Relaxed structures: Ti8Ta2Rh

In Ti8Ta2Rh, one Ti atom in 24 (next to 1 Rh, 1 Ta and 9 Ti) was replaced by Mn or Nb. All runs used one cell of 33 atoms, in which the atoms and the lattice relaxed.

Ti8Ta2Rh (P-1), relaxed in r2SCAN:
{"group": "P-1", "cell": {"a": 4.53, "b": 5.362, "c": 7.956, "alpha": 90.87, "beta": 106.54, "gamma": 90.04}, "sites": [["Rh", "1a", 0, 0, 0], ["Ta", "2i", 0.268, 0.6485, 0.5365], ["Ti", "2i", 0.0827, 0.5865, 0.1657], ["Ti", "2i", 0.1667, 0.0993, 0.3328], ["Ti", "2i", 0.3505, 0.19, 0.7013], ["Ti", "2i", 0.4558, 0.7236, 0.9113]]}

Ti8Ta2Rh (P-1), relaxed in PBEsol:
{"group": "P-1", "cell": {"a": 4.494, "b": 5.302, "c": 7.864, "alpha": 90.76, "beta": 106.59, "gamma": 90.01}, "sites": [["Rh", "1a", 0, 0, 0], ["Ta", "2i", 0.2687, 0.6489, 0.5367], ["Ti", "2i", 0.0834, 0.5826, 0.1668], ["Ti", "2i", 0.1688, 0.0971, 0.3387], ["Ti", "2i", 0.3538, 0.1934, 0.7075], ["Ti", "2i", 0.4562, 0.7258, 0.9119]]}

Ti8Ta2Rh (P-1), relaxed in HSE06:
{"group": "P-1", "cell": {"a": 4.505, "b": 5.395, "c": 7.956, "alpha": 90.54, "beta": 106.44, "gamma": 90.01}, "sites": [["Rh", "1a", 0, 0, 0], ["Ta", "2i", 0.269, 0.6495, 0.5378], ["Ti", "2i", 0.0821, 0.5899, 0.1638], ["Ti", "2i", 0.1628, 0.1001, 0.3259], ["Ti", "2i", 0.347, 0.1881, 0.6941], ["Ti", "2i", 0.4554, 0.7201, 0.9109]]}

Mn substituting for Ti (next to 1 Rh, 1 Ta and 9 Ti) in Ti8Ta2Rh (P-1), 1 in 24, relaxed in r2SCAN:
33
Lattice="0.111 -4.4962 -5.3444 -7.5959 2.2417 0.0232 0.1226 8.9926 -5.3445" pbc="T T T"
Ti -6.699 4.564 -9.138
Ta -3.843 4.464 -8.794
Ti -0.949 4.511 -8.364
Mn -6.036 6.729 -7.845
Ti -6.158 2.279 -7.521
Ta -3.418 6.744 -7.296
Ta -3.369 2.244 -7.185
Ti -0.54 2.252 -6.762
Ti -0.568 6.761 -6.755
Ti -5.391 8.748 -6.485
Ti -5.364 4.711 -6.447
Ti -5.17 -0.014 -6.271
Ti -2.366 0.016 -5.874
Ti -2.465 8.938 -5.883
Ti -2.481 4.529 -5.841
Rh 0.091 4.507 -5.35
Rh 0.112 8.971 -5.36
Rh -7.47 2.249 -5.299
Ti -4.944 -2.33 -4.781
Ti -4.948 2.324 -4.807
Ti -4.942 6.749 -4.747
Ti -2.161 -2.28 -4.402
Ti -2.149 2.247 -4.268
Ti -2.135 6.789 -4.236
Ti -6.801 -0.109 -3.81
Ti -6.838 4.499 -3.83
Ta -4.009 0.017 -3.481
Ta -3.991 4.513 -3.423
Ti -1.189 -0.02 -3.11
Ti -1.159 4.509 -3.144
Ti -6.265 2.199 -2.195
Ta -3.448 2.254 -1.834
Ti -0.613 2.24 -1.459

Mn substituting for Ti (next to 1 Rh, 1 Ta and 9 Ti) in Ti8Ta2Rh (P-1), 1 in 24, relaxed in PBEsol:
33
Lattice="0.1071 -4.4605 -5.2834 -7.5105 2.2238 0.0192 0.1192 8.9228 -5.2847" pbc="T T T"
Ti -6.631 4.534 -9.047
Ta -3.813 4.432 -8.701
Ti -0.955 4.472 -8.249
Mn -5.973 6.676 -7.76
Ti -6.08 2.265 -7.461
Ta -3.379 6.69 -7.214
Ta -3.323 2.229 -7.11
Ti -0.533 2.237 -6.675
Ti -0.564 6.706 -6.678
Ti -5.319 4.666 -6.373
Ti -5.35 8.692 -6.403
Ti -5.157 -0.007 -6.202
Ti -2.374 0.01 -5.79
Ti -2.476 4.494 -5.767
Ti -2.468 8.87 -5.82
Rh 0.092 4.477 -5.289
Rh 0.109 8.899 -5.305
Rh -7.389 2.228 -5.24
Ti -4.866 2.302 -4.759
Ti -4.861 -2.307 -4.75
Ti -4.87 6.694 -4.715
Ti -2.101 -2.275 -4.349
Ti -2.087 2.237 -4.216
Ti -2.082 6.739 -4.198
Ti -6.733 -0.116 -3.779
Ti -6.768 4.466 -3.796
Ta -3.975 0.011 -3.448
Ta -3.964 4.479 -3.377
Ti -1.193 -0.015 -3.056
Ti -1.165 4.479 -3.082
Ti -6.182 2.181 -2.197
Ta -3.4 2.231 -1.825
Ti -0.599 2.224 -1.434

Mn substituting for Ti (next to 1 Rh, 1 Ta and 9 Ti) in Ti8Ta2Rh (P-1), 1 in 24, relaxed in HSE06:
33
Lattice="0.1071 -4.4831 -5.3518 -7.6086 2.2361 0.0167 0.1185 8.9711 -5.3557" pbc="T T T"
Ti -6.715 4.539 -9.142
Ta -3.85 4.441 -8.826
Ti -0.928 4.502 -8.399
Mn -6.054 6.719 -7.88
Ti -6.187 2.273 -7.52
Ta -3.422 6.731 -7.314
Ta -3.392 2.233 -7.19
Ti -0.553 2.228 -6.794
Ti -0.577 6.753 -6.781
Ti -5.365 4.71 -6.482
Ti -5.388 8.717 -6.521
Ti -5.149 -0.019 -6.288
Ti -2.338 0.027 -5.903
Ti -2.451 4.509 -5.853
Ti -2.413 8.911 -5.901
Rh 0.071 4.491 -5.357
Rh 0.112 8.954 -5.364
Rh -7.486 2.25 -5.318
Ti -4.994 2.336 -4.829
Ti -4.994 -2.32 -4.75
Ti -5.015 6.737 -4.75
Ti -2.207 -2.263 -4.403
Ti -2.185 2.232 -4.258
Ti -2.18 6.771 -4.242
Ti -6.807 -0.088 -3.8
Ti -6.842 4.485 -3.824
Ta -4.016 0.037 -3.495
Ta -3.991 4.505 -3.457
Ti -1.146 4.492 -3.178
Ti -1.17 -0.027 -3.138
Ti -6.296 2.201 -2.18
Ta -3.457 2.256 -1.798
Ti -0.625 2.235 -1.476

Nb substituting for Ti (next to 1 Rh, 1 Ta and 9 Ti) in Ti8Ta2Rh (P-1), 1 in 24, relaxed in r2SCAN:
33
Lattice="0.1044 -4.538 -5.3585 -7.6249 2.2691 0.0077 0.1054 9.0795 -5.3614" pbc="T T T"
Ti -6.767 4.538 -9.222
Ta -3.902 4.529 -8.826
Ti -1.089 4.549 -8.481
Nb -6.12 6.807 -7.694
Ti -6.211 2.28 -7.561
Ta -3.392 6.808 -7.272
Ta -3.397 2.27 -7.239
Ti -0.551 2.255 -6.822
Ti -0.557 6.836 -6.815
Ti -5.214 -0.001 -6.365
Ti -5.284 9.052 -6.401
Ti -5.245 4.553 -6.318
Ti -2.414 0.011 -5.897
Ti -2.411 4.547 -5.879
Ti -2.446 9.067 -5.901
Rh 0.102 0.011 -5.357
Rh 0.105 4.537 -5.359
Ti -4.993 -2.29 -4.83
Ti -5 2.267 -4.827
Ti -4.992 6.82 -4.784
Ti -2.194 -2.271 -4.38
Ti -2.2 2.264 -4.33
Ti -2.185 6.821 -4.307
Ti -6.863 -0.007 -3.858
Ti -6.886 4.551 -3.873
Ta -4.016 0.007 -3.477
Ta -4.031 4.538 -3.48
Ti -1.201 -0.003 -3.141
Ti -1.207 4.536 -3.133
Ti -6.314 2.276 -2.213
Ta -3.486 2.278 -1.877
Ti -0.642 2.267 -1.47
Rh -0.013 -0.003 -0.013

Nb substituting for Ti (next to 1 Rh, 1 Ta and 9 Ti) in Ti8Ta2Rh (P-1), 1 in 24, relaxed in PBEsol:
33
Lattice="0.0938 -4.4959 -5.3015 -7.5402 2.2473 -0.0052 0.0965 8.9969 -5.3058" pbc="T T T"
Ti -6.711 4.498 -9.148
Ta -3.88 4.488 -8.74
Ti -1.103 4.507 -8.371
Nb -6.069 6.747 -7.651
Ti -6.149 2.261 -7.508
Ta -3.366 2.249 -7.162
Ta -3.366 6.746 -7.202
Ti -0.552 2.234 -6.736
Ti -0.559 6.773 -6.735
Ti -5.213 0.002 -6.33
Ti -5.248 4.523 -6.287
Ti -5.271 8.962 -6.345
Ti -2.439 0.009 -5.825
Ti -2.44 4.511 -5.812
Ti -2.47 8.983 -5.836
Rh 0.093 0.009 -5.296
Rh -7.44 6.745 -5.307
Ti -4.899 -2.267 -4.81
Ti -4.908 2.25 -4.792
Ti -4.886 6.753 -4.751
Ti -2.129 -2.253 -4.323
Ti -2.134 2.243 -4.276
Ti -2.121 6.76 -4.247
Ti -6.818 4.509 -3.851
Ti -6.798 -0.013 -3.843
Ta -3.984 0.004 -3.448
Ta -3.992 4.498 -3.448
Ti -1.205 -0.002 -3.088
Ti -1.208 4.496 -3.082
Ti -6.241 2.245 -2.22
Ta -3.446 2.257 -1.867
Ti -0.632 2.249 -1.446
Rh -0.013 -0.005 -0.014

Nb substituting for Ti (next to 1 Rh, 1 Ta and 9 Ti) in Ti8Ta2Rh (P-1), 1 in 24, relaxed in HSE06:
33
Lattice="0.1001 -4.5219 -5.3755 -7.6326 2.2619 0.0006 0.0991 9.0463 -5.3777" pbc="T T T"
Ti -6.781 4.514 -9.238
Ta -3.912 4.517 -8.89
Ti -1.081 4.534 -8.524
Nb -6.127 6.778 -7.701
Ti -6.24 2.27 -7.569
Ta -3.398 2.264 -7.261
Ta -3.388 6.788 -7.296
Ti -0.558 2.241 -6.856
Ti -0.566 6.811 -6.848
Ti -5.191 -0.001 -6.399
Ti -5.241 9.028 -6.397
Ti -5.218 4.528 -6.333
Ti -2.384 0.007 -5.932
Ti -2.367 4.529 -5.903
Ti -2.389 9.04 -5.93
Rh 0.094 0.009 -5.372
Rh 0.095 4.516 -5.377
Rh 0.088 9.044 -5.379
Ti -5.051 2.256 -4.859
Ti -5.068 -2.267 -4.82
Ti -5.071 6.793 -4.795
Ti -2.253 -2.263 -4.395
Ti -2.258 2.253 -4.367
Ti -2.247 6.8 -4.34
Ti -6.892 4.528 -3.874
Ti -6.868 0.005 -3.849
Ta -4.023 0.01 -3.494
Ta -4.032 4.523 -3.515
Ti -1.195 -0.003 -3.167
Ti -1.199 4.516 -3.16
Ti -6.346 2.266 -2.201
Ta -3.486 2.273 -1.889
Ti -0.651 2.261 -1.49
